Relaxed structures: SnPb3SSe2Te

One point defect at a time was put into SnPb3SSe2Te: Te-on-S antisite; Pb-on-S antisite; Se vacancy. The perfect cell has 32 atoms. Its lattice was held, and the atoms relaxed.

SnPb3SSe2Te (Pmmm), relaxed in PBE (VASP):
{"group": "Pmmm", "cell": {"a": 4.37, "b": 6.227, "c": 8.766}, "sites": [["Pb", "1c", 0, 0, 0.5], ["Pb", "2t", 0.5, 0.5, 0.2697], ["S", "1g", 0, 0.5, 0.5], ["Se", "2s", 0.5, 0, 0.2465], ["Sn", "1a", 0, 0, 0], ["Te", "1e", 0, 0.5, 0]]}

A neutral Te-on-S antisite in SnPb3SSe2Te (Pmmm), 32-atom cell, relaxed in PBEsol (GPAW):
{"group": "Fmmm", "cell": {"a": 12.223, "b": 17.163, "c": 17.199}, "sites": [["Pb", "8e", 0.25, 0.25, 0], ["Pb", "8g", 0.2404, 0, 0], ["Pb", "16m", 0, 0.1244, 0.116], ["Pb", "16m", 0, 0.1312, 0.3808], ["S", "4a", 0, 0, 0], ["S", "8h", 0, 0.2486, 0], ["Se", "32p", 0.2496, 0.1253, 0.1276], ["Sn", "8d", 0.25, 0, 0.25], ["Sn", "8f", 0.25, 0.25, 0.25], ["Te", "4b", 0, 0, 0.5], ["Te", "8c", 0, 0.25, 0.25], ["Te", "8i", 0, 0, 0.2511]]}

A neutral Te-on-S antisite in SnPb3SSe2Te (Pmmm), 32-atom cell, relaxed in PBE (VASP):
{"group": "Fmmm", "cell": {"a": 12.455, "b": 17.48, "c": 17.531}, "sites": [["Pb", "8e", 0.25, 0.25, 0], ["Pb", "8g", 0.2403, 0, 0], ["Pb", "16m", 0, 0.1245, 0.1159], ["Pb", "16m", 0, 0.1312, 0.3808], ["S", "4a", 0, 0, 0], ["S", "8h", 0, 0.2486, 0], ["Se", "32p", 0.2494, 0.1254, 0.1271], ["Sn", "8d", 0.25, 0, 0.25], ["Sn", "8f", 0.25, 0.25, 0.25], ["Te", "4b", 0, 0, 0.5], ["Te", "8c", 0, 0.25, 0.25], ["Te", "8i", 0, 0, 0.2509]]}

A neutral Pb-on-S antisite in SnPb3SSe2Te (Pmmm), 32-atom cell, relaxed in PBEsol (GPAW):
{"group": "Fmmm", "cell": {"a": 12.223, "b": 17.163, "c": 17.199}, "sites": [["Pb", "4b", 0, 0, 0.5], ["Pb", "8e", 0.25, 0.25, 0], ["Pb", "8g", 0.2435, 0, 0], ["Pb", "16m", 0, 0.1226, 0.1157], ["Pb", "16m", 0, 0.1328, 0.383], ["S", "4a", 0, 0, 0], ["S", "8h", 0, 0.2471, 0], ["Se", "32p", 0.2485, 0.1258, 0.1284], ["Sn", "8d", 0.25, 0, 0.25], ["Sn", "8f", 0.25, 0.25, 0.25], ["Te", "8c", 0, 0.25, 0.25], ["Te", "8i", 0, 0, 0.2525]]}

A neutral Pb-on-S antisite in SnPb3SSe2Te (Pmmm), 32-atom cell, relaxed in PBE (VASP):
{"group": "Fmmm", "cell": {"a": 12.455, "b": 17.48, "c": 17.531}, "sites": [["Pb", "4b", 0, 0, 0.5], ["Pb", "8e", 0.25, 0.25, 0], ["Pb", "8g", 0.242, 0, 0], ["Pb", "16m", 0, 0.1227, 0.1159], ["Pb", "16m", 0, 0.1334, 0.3826], ["S", "4a", 0, 0, 0], ["S", "8h", 0, 0.2471, 0], ["Se", "32p", 0.2483, 0.1259, 0.1277], ["Sn", "8d", 0.25, 0, 0.25], ["Sn", "8f", 0.25, 0.25, 0.25], ["Te", "8c", 0, 0.25, 0.25], ["Te", "8i", 0, 0, 0.2523]]}

A neutral Se vacancy in SnPb3SSe2Te (Pmmm), 32-atom cell, relaxed in PBEsol (GPAW):
{"group": "Fmm2", "cell": {"a": 12.223, "b": 17.163, "c": 17.199}, "sites": [["Pb", "8b", 0.25, 0.25, 0.2611], ["Pb", "8b", 0.25, 0.25, 0.4908], ["Pb", "8c", 0, 0.1102, 0.3681], ["Pb", "8c", 0, 0.1225, 0.8746], ["Pb", "8d", 0.2429, 0, 0.2627], ["Pb", "8d", 0.2486, 0, 0.9922], ["S", "16e", 0.2493, 0.1245, 0.3752], ["Se", "4a", 0, 0, 0.0002], ["Se", "4a", 0, 0, 0.5006], ["Se", "4a", 0, 0, 0.7484], ["Se", "8c", 0, 0.2475, 0.0049], ["Se", "8c", 0, 0.2499, 0.7465], ["Sn", "8c", 0, 0.1283, 0.6264], ["Sn", "8c", 0, 0.1325, 0.1224], ["Te", "16e", 0.2494, 0.1248, 0.6259]]}

A neutral Se vacancy in SnPb3SSe2Te (Pmmm), 32-atom cell, relaxed in PBE (VASP):
{"group": "Fmm2", "cell": {"a": 12.455, "b": 17.48, "c": 17.531}, "sites": [["Pb", "8b", 0.25, 0.25, 0.2615], ["Pb", "8b", 0.25, 0.25, 0.4912], ["Pb", "8c", 0, 0.1061, 0.3676], ["Pb", "8c", 0, 0.1212, 0.8752], ["Pb", "8d", 0.2473, 0, 0.2637], ["Pb", "8d", 0.2485, 0, 0.9925], ["S", "16e", 0.2495, 0.1242, 0.375], ["Se", "4a", 0, 0, 0.4977], ["Se", "4a", 0, 0, 0.7499], ["Se", "4a", 0, 0, 0.9976], ["Se", "8c", 0, 0.2467, 0.0061], ["Se", "8c", 0, 0.2494, 0.745], ["Sn", "8c", 0, 0.1314, 0.6273], ["Sn", "8c", 0, 0.1352, 0.1221], ["Te", "16e", 0.2496, 0.1249, 0.6259]]}
